Relaxed structures: InAlPSb

In InAlPSb, every Sb atom was replaced by As or Bi. Each began in the structure of InAlPSb, and the atoms and the lattice relaxed within its symmetry.

InAlPAs (Pmm2), relaxed in PBE (GPAW):
{"group": "Pmm2", "cell": {"a": 4.106, "b": 4.134, "c": 5.84}, "sites": [["Al", "1a", 0, 0, 0.9916], ["As", "1b", 0, 0.5, 0.2278], ["In", "1d", 0.5, 0.5, 0.5092], ["P", "1c", 0.5, 0, 0.7714]]}

InAlPAs (Pmm2), held on the lattice of InAlPSb, relaxed in PBE (GPAW):
{"group": "Pmm2", "cell": {"a": 4.244, "b": 4.313, "c": 6.079}, "sites": [["Al", "1a", 0, 0, 0.9922], ["As", "1b", 0, 0.5, 0.2283], ["In", "1d", 0.5, 0.5, 0.5092], ["P", "1c", 0.5, 0, 0.7703]]}
